Relaxed structures: Ga4Al4N5As3

One point defect at a time was put into Ga4Al4N5As3: Al vacancy (next to 2 N); Ga vacancy (next to 2 N). The perfect cell has 32 atoms. Its lattice was held, and the atoms relaxed.

Ga4Al4N5As3 (Cm), relaxed in r2SCAN:
{"group": "Cm", "cell": {"a": 11.399, "b": 6.898, "c": 8.256, "beta": 133.55}, "sites": [["Al", "2a", 0.0534, 0, 0.6248], ["Al", "2a", 0.1609, 0, 0.3338], ["Al", "4b", 0.4463, 0.2557, 0.833], ["As", "2a", 0.4797, 0, 0.3333], ["As", "4b", 0.2363, 0.2512, 0.835], ["Ga", "2a", 0.0515, 0.5, 0.6654], ["Ga", "2a", 0.1843, 0.5, 0.3359], ["Ga", "4b", 0.3261, 0.2758, 0.1847], ["N", "2a", 0.3798, 0, 0.6624], ["N", "2a", 0.4077, 0.5, 0.6641], ["N", "2a", 0.4781, 0.5, 0.3376], ["N", "4b", 0.1436, 0.2461, 0.1685]]}

Ga4Al4N5As3 (Cm), relaxed in r2SCAN+SOC:
{"group": "Cm", "cell": {"a": 11.402, "b": 6.896, "c": 8.256, "beta": 133.56}, "sites": [["Al", "2a", 0.0533, 0, 0.6248], ["Al", "2a", 0.1609, 0, 0.3338], ["Al", "4b", 0.4463, 0.2558, 0.8331], ["As", "2a", 0.4798, 0, 0.3334], ["As", "4b", 0.2363, 0.2511, 0.835], ["Ga", "2a", 0.0516, 0.5, 0.6655], ["Ga", "2a", 0.1844, 0.5, 0.3359], ["Ga", "4b", 0.3261, 0.2758, 0.1848], ["N", "2a", 0.3798, 0, 0.6624], ["N", "2a", 0.4077, 0.5, 0.6642], ["N", "2a", 0.478, 0.5, 0.3375], ["N", "4b", 0.1436, 0.2461, 0.1684]]}

A neutral Al vacancy (next to 2 N) in Ga4Al4N5As3 (Cm), 32-atom cell, relaxed in r2SCAN:
31
Lattice="0 -6.898 0 0.0059 3.449 5.9839 -11.3992 0 -0.0109" pbc="T T T"
Al -0.395 -5.261 0.923
Al -0.395 -1.637 0.923
As -9.348 -5.162 0.964
Al -5.938 -5.171 1.01
As -9.348 -1.736 0.964
Al -5.938 -1.727 1.01
As -3.502 -5.563 1.17
As -3.502 -1.336 1.17
N -0.644 0 1.841
Ga -2.509 -3.449 1.867
N -0.592 -3.449 1.946
N -6.471 -3.449 1.987
Ga -8.177 0 2.033
N -6.272 0 2.052
Al -8.351 -3.449 2.232
Ga -0.322 0 3.755
N -9.133 -3.449 3.937
As -3.569 -3.449 3.928
Al -0.09 -3.449 3.92
Ga -5.88 -3.449 3.992
As -9.346 0 4.021
Al -5.603 0 4.084
N -3.727 0 4.335
Ga -8.317 -1.913 4.861
N -0.735 -1.747 4.882
Ga -2.738 -1.51 4.896
Ga -2.738 1.51 4.896
N -0.735 1.747 4.882
Ga -8.317 1.913 4.861
N -6.36 -1.717 5.003
N -6.36 1.717 5.003

A neutral Al vacancy (next to 2 N) in Ga4Al4N5As3 (Cm), 32-atom cell, relaxed in PBEsol:
31
Lattice="0 -6.8614 0 0.0047 3.4307 5.9878 -11.4298 0 -0.0086" pbc="T T T"
Al -0.413 -5.226 0.915
Al -0.413 -1.635 0.915
As -9.383 -5.143 0.959
Al -5.952 -5.14 1.006
As -9.383 -1.718 0.959
Al -5.952 -1.722 1.006
As -3.505 -5.551 1.198
As -3.505 -1.31 1.198
N -0.664 0 1.843
Ga -2.503 -3.431 1.862
N -0.579 -3.431 1.941
N -6.488 -3.431 1.989
Ga -8.182 0 2.056
N -6.275 0 2.058
Al -8.374 -3.431 2.237
Ga -0.347 0 3.757
N -9.181 -3.431 3.939
As -3.574 -3.431 3.925
Al -0.069 -3.431 3.921
Ga -5.891 -3.431 3.988
As -9.394 0 4.032
Al -5.615 0 4.079
N -3.735 0 4.331
Ga -8.331 -1.906 4.861
N -0.738 -1.733 4.882
Ga -2.748 -1.502 4.919
Ga -2.748 1.502 4.919
N -0.738 1.733 4.882
Ga -8.331 1.906 4.861
N -6.374 -1.707 5
N -6.374 1.707 5

A neutral Al vacancy (next to 2 N) in Ga4Al4N5As3 (Cm), 32-atom cell, relaxed in r2SCAN+SOC:
31
Lattice="0 -6.8965 0 0.0059 3.4482 5.983 -11.4023 0 -0.011" pbc="T T T"
Al -0.396 -5.26 0.923
Al -0.396 -1.637 0.923
As -9.351 -5.16 0.963
Al -5.938 -5.17 1.009
As -9.351 -1.737 0.963
Al -5.938 -1.727 1.009
As -3.503 -5.561 1.17
As -3.503 -1.335 1.17
N -0.643 0 1.841
Ga -2.511 -3.448 1.867
N -0.593 -3.448 1.946
N -6.472 -3.448 1.986
Ga -8.179 0 2.031
N -6.274 0 2.051
Al -8.352 -3.448 2.232
Ga -0.322 0 3.755
N -9.132 -3.448 3.937
As -3.57 -3.448 3.928
Al -0.094 -3.448 3.919
Ga -5.881 -3.448 3.992
As -9.349 0 4.02
Al -5.604 0 4.083
N -3.728 0 4.334
Ga -8.318 -1.912 4.86
N -0.736 -1.746 4.881
Ga -2.74 -1.51 4.896
Ga -2.74 1.51 4.896
N -0.736 1.746 4.881
Ga -8.318 1.912 4.86
N -6.361 -1.716 5.003
N -6.361 1.716 5.003

A neutral Ga vacancy (next to 2 N) in Ga4Al4N5As3 (Cm), 32-atom cell, relaxed in r2SCAN:
31
Lattice="0 -6.898 0 0.0059 3.449 5.9839 -11.3992 0 -0.0109" pbc="T T T"
As -9.204 -5.156 0.609
Al -6.131 -5.01 0.933
As -3.675 -5.176 1.001
Al -0.254 -5.224 0.953
Al -6.149 -1.67 0.993
As -3.674 -1.706 0.996
Al -0.325 -1.702 0.986
As -9.329 -1.632 0.986
Ga -2.465 -3.459 2.012
N -0.563 -3.469 1.972
N -6.623 -3.343 2.027
N -0.775 -0.006 2.006
N -6.282 0.089 2.028
Ga -8.193 0.099 2.148
Al -8.517 -3.454 2.254
Al -2.65 0.019 2.273
N -9.448 -3.787 3.782
Al -11.307 -3.562 3.943
As -3.655 -3.46 3.992
Ga -0.045 -0.063 4.019
N -3.446 0.017 3.966
Al -5.631 0.055 4.023
Ga -6.044 -3.224 4.059
As -9.098 -0.496 4.302
Ga -8.444 1.834 4.777
Ga -2.638 -1.551 4.87
Ga -2.619 1.538 4.872
N -0.689 -1.801 4.975
N -6.166 -1.496 4.999
N -0.666 1.698 4.983
N -6.44 1.82 4.982

A neutral Ga vacancy (next to 2 N) in Ga4Al4N5As3 (Cm), 32-atom cell, relaxed in PBEsol:
31
Lattice="0 -6.8614 0 0.0047 3.4307 5.9878 -11.4298 0 -0.0086" pbc="T T T"
As -9.233 -5.112 0.613
Al -6.173 -4.974 0.939
Al -0.258 -5.197 0.965
As -3.699 -5.145 0.99
As -3.702 -1.693 0.989
Al -0.32 -1.692 0.992
As -9.341 -1.596 0.968
Al -6.201 -1.65 0.99
Ga -2.459 -3.438 2.021
N -0.554 -3.445 1.983
N -6.648 -3.316 2.038
N -0.769 -0.006 2.015
N -6.289 0.106 2.027
Ga -8.208 0.142 2.163
Al -8.552 -3.413 2.27
Al -2.649 0.023 2.282
N -9.479 -3.767 3.798
Al -11.34 -3.534 3.964
As -3.685 -3.447 3.995
Ga -0.013 -0.066 4.023
N -3.462 0.017 3.973
Al -5.639 0.072 4.027
Ga -6.085 -3.207 4.061
As -9.095 -0.606 4.287
Ga -8.475 1.767 4.742
Ga -2.632 -1.546 4.869
Ga -2.608 1.526 4.878
N -0.685 -1.801 4.982
N -6.199 -1.482 5.002
N -0.656 1.683 4.989
N -6.461 1.805 4.973

A neutral Ga vacancy (next to 2 N) in Ga4Al4N5As3 (Cm), 32-atom cell, relaxed in r2SCAN+SOC:
31
Lattice="0 -6.8965 0 0.0059 3.4482 5.983 -11.4023 0 -0.011" pbc="T T T"
As -9.207 -5.157 0.608
Al -6.132 -5.009 0.933
As -3.675 -5.175 1.001
Al -0.253 -5.222 0.953
Al -6.151 -1.669 0.993
As -3.675 -1.705 0.995
Al -0.324 -1.701 0.986
As -9.332 -1.631 0.987
Ga -2.465 -3.458 2.011
N -0.564 -3.468 1.972
N -6.625 -3.343 2.027
N -0.776 -0.006 2.005
N -6.284 0.089 2.028
Ga -8.194 0.101 2.15
Al -8.519 -3.456 2.253
Al -2.65 0.019 2.272
N -9.45 -3.785 3.781
Al -11.31 -3.56 3.943
As -3.657 -3.459 3.991
Ga -0.045 -0.063 4.018
N -3.447 0.018 3.966
Al -5.632 0.055 4.023
Ga -6.046 -3.224 4.058
As -9.101 -0.496 4.302
Ga -8.447 1.835 4.776
Ga -2.638 -1.551 4.87
Ga -2.619 1.537 4.871
N -0.69 -1.8 4.974
N -6.168 -1.496 4.998
N -0.666 1.698 4.982
N -6.442 1.819 4.981
